Monoclinic PtPd6Au2 from first principles

The starting structure is a calculated one from the Alexandria database (agm003487724).

How was it computed?
Structure relaxed by r2SCAN in our DFT code. Also run on that structure: the hybrid HSE06 (our DFT code). Relaxed separately: PBEsol (our DFT code) and the machine-learned potential MACE-MPA-0.

Computing times, on virtual CPUs of a shared AMD EPYC server
Method | k-points | One run
r2SCAN (our DFT code) | 9×9×4 | 1.8 min on 1 CPU
r2SCAN (VASP) | 9×9×4 | not given
PBEsol (our DFT code) | 9×9×4 | 70 s on 1 CPU
r2SCAN+SOC (our DFT code) | 9×9×4 | 1.7 min on 4 CPUs
HSE06 (our DFT code) | 9×9×4 | 2.1 min on 8 CPUs
MACE-MPA-0 | n/a | under 1 s on 1 CPU
One run is the wall time to compute the 9-atom cell from scratch, at fixed geometry with those k-points, plus any analysis of its bands, orbitals and charges, which differs between methods.

HSE06 tends to make a metal's bands too wide and its moments too large, so a GGA is often nearer to measurement. The density of states is a broadened average over interpolated bands, and can be 20% or more from the value at the Fermi level itself.

Where are the atoms?
The crystal is monoclinic (C2/m). Its primitive cell in POSCAR format:
PtPd6Au2
1.0
4.4267 -1.9769 0.0027
4.4267 1.9769 0.0027
-2.6406 0 7.9698
Pd Pt Au
6 1 2
Direct
0.0017 0.0017 0.6712
0.9983 0.9983 0.3288
0.3318 0.3318 0.1081
0.6682 0.6682 0.8919
0.3374 0.3374 0.7841
0.6626 0.6626 0.2159
0 0 0
0.3327 0.3327 0.4413
0.6673 0.6673 0.5587

What does the calculation predict?
Property | r2SCAN | HSE06 | PBEsol | MACE-MPA-0
Formation energy (eV/atom) | −0.050 | n/a | −0.039 | −0.041
Volume per atom (Å³) | 15.50 | n/a | 15.10 | 16.05
Bulk modulus (GPa) | n/a | n/a | 207 | 155
Density of states at E_F (states/eV per atom) | 1.45 | 0.92 | 1.54 | n/a
Shear modulus (GPa) | n/a | n/a | 54 | 46
Debye temperature from elasticity (K) | n/a | n/a | 257 | 240
Highest phonon at Γ (cm⁻¹) | n/a | n/a | 205 | 178

It has no band gap in r2SCAN, and the states at the Fermi level are mainly Pd d. It has none in HSE06 either.

What is known of its stability?
At 0 K, PBEsol finds no imaginary vibration at the zone centre.